Relaxed structures: Mn

In pure Mn, every Mn atom was replaced by Fe, Ni or Cu. Each began in the structure of Mn, and the atoms and the lattice relaxed within its symmetry.

Cu (P4132), relaxed in PBEsol (GPAW):
{"group": "P4_132", "cell": {"a": 6.169}, "sites": [["Cu", "8c", 0.0582, 0.0582, 0.0582], ["Cu", "12d", 0.0504, 0.875, 0.6996]]}
